Relaxed structures: Cd3SSe2

In Cd3SSe2, every Cd atom was replaced by Mg, Zn or Hg. Each began in the structure of Cd3SSe2, and the atoms and the lattice relaxed within its symmetry.

Hg3SSe2 (I-4m2), relaxed in PBE (CP2K):
{"group": "I-4m2", "cell": {"a": 4.384, "c": 18.558}, "sites": [["Hg", "2a", 0, 0, 0], ["Hg", "4e", 0, 0, 0.3278], ["S", "2d", 0, 0.5, 0.75], ["Se", "4f", 0, 0.5, 0.0861]]}

Hg3SSe2 (I-4m2), held on the lattice of Cd3SSe2, relaxed in PBEsol (VASP):
{"group": "I-4m2", "cell": {"a": 4.248, "c": 17.983}, "sites": [["Hg", "2a", 0, 0, 0], ["Hg", "4e", 0, 0, 0.3276], ["S", "2d", 0, 0.5, 0.75], ["Se", "4f", 0, 0.5, 0.0861]]}

Hg3SSe2 (I-4m2), held on the lattice of Cd3SSe2, relaxed in PBE (CP2K):
{"group": "I-4m2", "cell": {"a": 4.334, "c": 18.359}, "sites": [["Hg", "2a", 0, 0, 0], ["Hg", "4e", 0, 0, 0.3277], ["S", "2d", 0, 0.5, 0.75], ["Se", "4f", 0, 0.5, 0.0861]]}
